Computed properties of La6FeRuBi2 (R3m)

La6FeRuBi2 was derived from La3FeBi (R3m) by replacing 50% of the Fe by Ru in an ordered pattern.

Method
The geometry is from PBEsol (our DFT code, 420 eV cutoff) under symmetry constraints. Values from the hybrid HSE06 (our DFT code), the hybrid HSEsol+SOC (our DFT code) and the machine-learned potential PET-OMat-S follow a separate relaxation.

Computing times, on virtual CPUs of a shared AMD EPYC server
Method | k-points | One run
PBEsol (our DFT code) | 6×6×6 | 1.8 min on 1 CPU
r2SCAN (our DFT code) | 6×6×6 | 1.8 min on 1 CPU
MS-B86bl (VASP) | 6×6×6 | not given
HSE06 (our DFT code) | 6×6×6 | 79 s on 12 CPUs
HSEsol+SOC (our DFT code) | 6×6×6 | 10 min on 16 CPUs
PET-OMat-S | n/a | under 1 s on 1 CPU
One run is the wall time to compute the 10-atom cell from scratch, at fixed geometry with those k-points, plus any analysis of its bands, orbitals and charges, which differs between methods.

The properties listed below are for a state with no moment on Fe. HSE06 tends to make a metal's bands too wide and its moments too large, so a GGA is often nearer to measurement. HSEsol+SOC tends to make a metal's bands too wide and its moments too large, so a GGA is often nearer to measurement. HSEsol is HSE06's screened hybrid on PBEsol in place of PBE. The density of states is a broadened average over interpolated bands, and can be 20% or more from the value at the Fermi level itself.

Structure
data_La6FeRuBi2
_symmetry_space_group_name_H-M 'R3m'
_symmetry_Int_Tables_number 160
_cell_length_a 7.464
_cell_length_b 7.464
_cell_length_c 18.363
_cell_angle_alpha 90
_cell_angle_beta 90
_cell_angle_gamma 120
loop_
_atom_site_label
_atom_site_fract_x
_atom_site_fract_y
_atom_site_fract_z
Ru1 0 0 0.0791
Fe1 0 0 0.5711
La1 0.1705 0.3409 0.1671
La2 0.0071 0.5035 0.3313
Bi1 0 0 0.3311
Bi2 0 0 0.8314

Properties
Formation energy (eV/atom): PBEsol gives −0.480, HSE06 gives −0.426, PET-OMat-S gives −0.470
Volume per atom (Å³): PBEsol gives 29.53, HSE06 gives 30.72, HSEsol+SOC gives 29.67, PET-OMat-S gives 31.33
Density of states within 0.4 eV of E_F (states/eV per atom): PBEsol gives 0.80, HSE06 gives 0.64, HSEsol+SOC gives 0.64

It has no band gap in PBEsol. It has none in HSE06 or HSEsol+SOC either.

Stability
At 0 K, PBEsol finds a vibration that is very soft or unstable. MS-B86bl in the program VASP relaxes the crystal into a higher symmetry, or very nearly so.